Magnetic moments of BaB2CrO6 (R-3)

The starting structure is that of SrB2SnO6 (R-3), with Sn replaced by Cr, and Sr replaced by Ba.

VASP relaxed the atoms and the lattice in PBE+U, with PBE PAW potentials (B, O, Cr_pv, Ba_sv_GW), a 520 eV cutoff, Gaussian smearing of 0.05 eV, U = 3.7 eV on Cr d and 6×6×6 k-points along the computed cell's own vectors. r2SCAN was run once at that geometry, with no U, from the same starting spins. Its potential for Cr has the 3p shell in the core. The spins are collinear and spin–orbit coupling is left out, so no moment has an orbital part. An atom's moment is the part within a sphere round it, so the atoms' moments needn't add up to the cell's. In a test, such moments on V to Ni lay typically 0.2 to 0.4 μB from measured ordered moments. In a test, a search of spin orders like the one below ended with antiparallel spins for three in four known antiferromagnets, and with parallel ones for seven in eight ferromagnets.

Computing times, on virtual CPUs of a shared Intel Xeon server
Method | k-points | Work | Runs | Total CPU time
PBE+U (VASP) | 6×6×6 | 1 cell of 10 atoms, relaxed | 8 | 2.8 h
r2SCAN (VASP) | 6×6×6 | 1 cell of 10 atoms, fixed geometry | 1 | 10 min
A total includes any relaxation, mostly from another method's geometry, and further runs for band edges, spin states, other properties or references, whose cells and meshes can differ.

In a metal, r2SCAN tends to overstate moments. The PBE+U formation energy is against the pure elements, each relaxed by the same method but with no U on Cr. It includes the fitted corrections of Wang et al. (2021) that the Materials Project uses: −0.687 eV for each O and −1.999 eV for each Cr. In a test on known compounds, such values lay typically 0.05 eV per atom from measured enthalpies, and over 0.18 in one case of ten. It doesn't show whether the crystal is stable against other compounds.

The crystal is trigonal, R-3 (No. 148, hexagonal axes), with a = 5.031 Å, c = 16.996 Å. These and the sites are of the conventional cell, and the computed one has 10 atoms.

Element | Site | Position | Spin moment in PBE+U (μB) | Spin moment in r2SCAN (μB)
B | 6c | 0, 0, 0.2307 | 0.01 | 0.01
O | 18f | 0.4558, 0.0246, 0.0977 | −0.10 | −0.06
Cr | 3b | 0, 0, 1/2 | 2.62 | 2.35
Ba | 3a | 0, 0, 0 | 0.00 | 0.00

Net spin moment of the 10-atom cell: PBE+U gives 2.00 μB, r2SCAN gives 2.00 μB
Formation energy: PBE+U gives −2.751 eV/atom
Volume: PBE+U gives 12.42 Å³ per atom

In PBE+U the state given has parallel spins, and no gap or one of under 0.1 eV. Its spins started with sizes of 4 μB on Cr. The crystal was first relaxed from a start with parallel spins, and two other patterns of signs were then tried at that geometry. The first state is the one given. The nearest other had antiparallel spins that cancel, and lay 8 meV per atom of Cr above it. So small a difference leaves the true order open. The relaxation kept the symmetry of the atoms and their starting spins. Any distortions of under 0.02 Å were then averaged out.